Relaxed structures: Ta2WMo2

Biaxial strain was applied to Ta2WMo2 in the (001) plane. Positive strain is tensile. The atoms and the rest of the lattice relaxed, so that the only stress is the imposed one.

Ta2WMo2 (I4mm), -1.5% biaxial strain in the (001) plane, relaxed in PBEsol (Quantum ESPRESSO):
{"group": "I4mm", "cell": {"a": 3.131, "c": 16.169}, "sites": [["Mo", "2a", 0, 0, 0.0025], ["Mo", "2a", 0, 0, 0.8001], ["Ta", "2a", 0, 0, 0.2011], ["Ta", "2a", 0, 0, 0.3996], ["W", "2a", 0, 0, 0.5966]]}

Ta2WMo2 (I4mm), -0.75% biaxial strain in the (001) plane, relaxed in PBEsol (Quantum ESPRESSO):
{"group": "I4mm", "cell": {"a": 3.155, "c": 16.068}, "sites": [["Mo", "2a", 0, 0, 0.0026], ["Mo", "2a", 0, 0, 0.8], ["Ta", "2a", 0, 0, 0.2012], ["Ta", "2a", 0, 0, 0.3996], ["W", "2a", 0, 0, 0.5966]]}

Ta2WMo2 (I4mm), +0.75% biaxial strain in the (001) plane, relaxed in PBEsol (Quantum ESPRESSO):
{"group": "I4mm", "cell": {"a": 3.203, "c": 15.888}, "sites": [["Mo", "2a", 0, 0, 0.0026], ["Mo", "2a", 0, 0, 0.8], ["Ta", "2a", 0, 0, 0.2012], ["Ta", "2a", 0, 0, 0.3995], ["W", "2a", 0, 0, 0.5967]]}

Ta2WMo2 (I4mm), +1.5% biaxial strain in the (001) plane, relaxed in PBEsol (Quantum ESPRESSO):
{"group": "I4mm", "cell": {"a": 3.227, "c": 15.803}, "sites": [["Mo", "2a", 0, 0, 0.0026], ["Mo", "2a", 0, 0, 0.7999], ["Ta", "2a", 0, 0, 0.2011], ["Ta", "2a", 0, 0, 0.3995], ["W", "2a", 0, 0, 0.5968]]}

Ta2WMo2 (I4mm), +1.5% biaxial strain in the (001) plane, other dimensions held, relaxed in PBEsol (Quantum ESPRESSO):
{"group": "I4mm", "cell": {"a": 3.227, "c": 15.976}, "sites": [["Mo", "2a", 0, 0, 0.0027], ["Mo", "2a", 0, 0, 0.7999], ["Ta", "2a", 0, 0, 0.2011], ["Ta", "2a", 0, 0, 0.3995], ["W", "2a", 0, 0, 0.5967]]}
